Relaxed structures: Mn3NiN

A uniaxial stress strained Mn3NiN along [001]. Positive strain is tensile. Indices refer to the conventional cell of the ordered crystal (Pm-3m). The atoms and the rest of the lattice relaxed, so that the only stress is the imposed one.

Mn3NiN (Pm-3m), -1.5% uniaxial strain along [001], spin-polarized, relaxed in PBEsol (Quantum ESPRESSO) (doubtful):
{"group": "P4/mmm", "cell": {"a": 3.744, "c": 3.673}, "sites": [["Mn", "1c", 0.5, 0.5, 0], ["Mn", "2e", 0, 0.5, 0.5], ["N", "1d", 0.5, 0.5, 0.5], ["Ni", "1a", 0, 0, 0]]}

Mn3NiN (Pm-3m), -0.75% uniaxial strain along [001], spin-polarized, relaxed in PBEsol (Quantum ESPRESSO):
{"group": "P4/mmm", "cell": {"a": 3.737, "c": 3.701}, "sites": [["Mn", "1c", 0.5, 0.5, 0], ["Mn", "2e", 0, 0.5, 0.5], ["N", "1d", 0.5, 0.5, 0.5], ["Ni", "1a", 0, 0, 0]]}

Mn3NiN (Pm-3m), +0.75% uniaxial strain along [001], spin-polarized, relaxed in PBEsol (Quantum ESPRESSO):
{"group": "P4/mmm", "cell": {"a": 3.722, "c": 3.757}, "sites": [["Mn", "1c", 0.5, 0.5, 0], ["Mn", "2e", 0, 0.5, 0.5], ["N", "1d", 0.5, 0.5, 0.5], ["Ni", "1a", 0, 0, 0]]}

Mn3NiN (Pm-3m), +1.5% uniaxial strain along [001], spin-polarized, relaxed in PBEsol (Quantum ESPRESSO):
{"group": "P4/mmm", "cell": {"a": 3.716, "c": 3.785}, "sites": [["Mn", "1c", 0.5, 0.5, 0], ["Mn", "2e", 0, 0.5, 0.5], ["N", "1d", 0.5, 0.5, 0.5], ["Ni", "1a", 0, 0, 0]]}

Mn3NiN (Pm-3m), +1.5% uniaxial strain along [001], other dimensions held, spin-polarized, relaxed in PBEsol (Quantum ESPRESSO):
{"group": "P4/mmm", "cell": {"a": 3.729, "c": 3.785}, "sites": [["Mn", "1c", 0.5, 0.5, 0], ["Mn", "2e", 0, 0.5, 0.5], ["N", "1d", 0.5, 0.5, 0.5], ["Ni", "1a", 0, 0, 0]]}
